Relaxed structures: LaAlO3

In LaAlO3, every La atom was replaced by Ga or In. Each began in the structure of LaAlO3, and the atoms and the lattice relaxed within its symmetry.

InAlO3 (R-3c), held on the lattice of LaAlO3, relaxed in PBEsol (VASP):
{"group": "R-3c", "cell": {"a": 5.353, "c": 13.045}, "sites": [["Al", "6b", 0, 0, 0], ["In", "6a", 0, 0, 0.25], ["O", "18e", 0, 0.3941, 0.75]]}
